Relaxed structures: LuPO4

In LuPO4, a fraction x of the Lu atoms was replaced by Sc. Every composition used one cell of 12 atoms with 2 of these sites, and the atoms and the lattice relaxed.

LuPO4 (I41/amd), relaxed in AM05 (SIESTA):
{"group": "I4_1/amd", "origin": 2, "cell": {"a": 6.801, "c": 5.944}, "sites": [["Lu", "4b", 0, 0.25, 0.375], ["O", "16h", 0, 0.0725, 0.71], ["P", "4a", 0, 0.25, 0.875]]}

LuScP2O8 (I-4m2), relaxed in PBE (GPAW):
{"group": "I-4m2", "cell": {"a": 6.798, "c": 5.915}, "sites": [["Lu", "2c", 0, 0.5, 0.25], ["O", "8i", 0, 0.1751, 0.3298], ["O", "8i", 0, 0.3196, 0.9144], ["P", "2b", 0, 0, 0.5], ["P", "2d", 0, 0.5, 0.75], ["Sc", "2a", 0, 0, 0]]}

LuScP2O8 (I-4m2), relaxed in AM05 (SIESTA):
{"group": "I-4m2", "cell": {"a": 6.712, "c": 5.855}, "sites": [["Lu", "2c", 0, 0.5, 0.25], ["O", "8i", 0, 0.1764, 0.3289], ["O", "8i", 0, 0.3186, 0.9156], ["P", "2b", 0, 0, 0.5], ["P", "2d", 0, 0.5, 0.75], ["Sc", "2a", 0, 0, 0]]}

ScPO4 (I41/amd), relaxed in PBEsol (VASP):
{"group": "I4_1/amd", "origin": 2, "cell": {"a": 6.585, "c": 5.787}, "sites": [["O", "16h", 0, 0.0691, 0.705], ["P", "4a", 0, 0.25, 0.875], ["Sc", "4b", 0, 0.25, 0.375]]}

ScPO4 (I41/amd), relaxed in AM05 (SIESTA):
{"group": "I4_1/amd", "origin": 2, "cell": {"a": 6.601, "c": 5.774}, "sites": [["O", "16h", 0, 0.0692, 0.7033], ["P", "4a", 0, 0.25, 0.875], ["Sc", "4b", 0, 0.25, 0.375]]}
